Zr2TaNbSi4 (P2/m)

This crystal was derived from Zr2TaNbC4 (P2/m; itself made from TaC by substitution) by replacing C by Si.

VASP relaxed the cell in r2SCAN, with PBE PAW potentials (Si, Zr_sv, Nb_sv, Ta_pv), a 520 eV cutoff, Gaussian smearing of 0.1 eV. A copy was also relaxed with PBEsol (VASP) and the machine-learned potential PET-OMat-S.

Computing times, on virtual CPUs of a shared Intel Xeon server
Method | k-points | One run
r2SCAN (VASP) | 6×10×6 | not given
r2SCAN (GPAW) | 6×10×6 | 8.5 min on 8 CPUs
PBEsol (VASP) | 6×10×6 | not given
PET-OMat-S | n/a | under 1 s on 1 CPU
One run is the wall time to compute the 8-atom cell from scratch, at fixed geometry with those k-points, plus any analysis of its bands, orbitals and charges, which differs between methods.

The density of states is a broadened average over interpolated bands, and can be 20% or more from the value at the Fermi level itself.

data_Zr2TaNbSi4
_symmetry_space_group_name_H-M 'P2/m'
_symmetry_Int_Tables_number 10
_cell_length_a 6.444
_cell_length_b 3.71
_cell_length_c 6.459
_cell_angle_alpha 90
_cell_angle_beta 109.3
_cell_angle_gamma 90
loop_
_atom_site_label
_atom_site_fract_x
_atom_site_fract_y
_atom_site_fract_z
Si1 0.7448 0 0.236
Si2 0.2459 0.5 0.2364
Zr1 0.5 0 0.5
Zr2 0 0.5 0.5
Nb1 0 0 0
Ta1 0.5 0.5 0

Method | Formation energy (eV/atom) | Volume per atom (Å³) | Bulk modulus (GPa) | Density of states at E_F (states/eV per atom)
r2SCAN | −0.459 | 18.22 | n/a | 0.56
PBEsol | −0.473 | 17.74 | n/a | 0.58
PET-OMat-S | −0.444 | 18.29 | 128 | n/a

It has no band gap in r2SCAN, and the states at the Fermi level are mainly Nb d, Zr d and Ta d.

At 0 K, PET-OMat-S finds no imaginary vibration in a supercell of 64 atoms.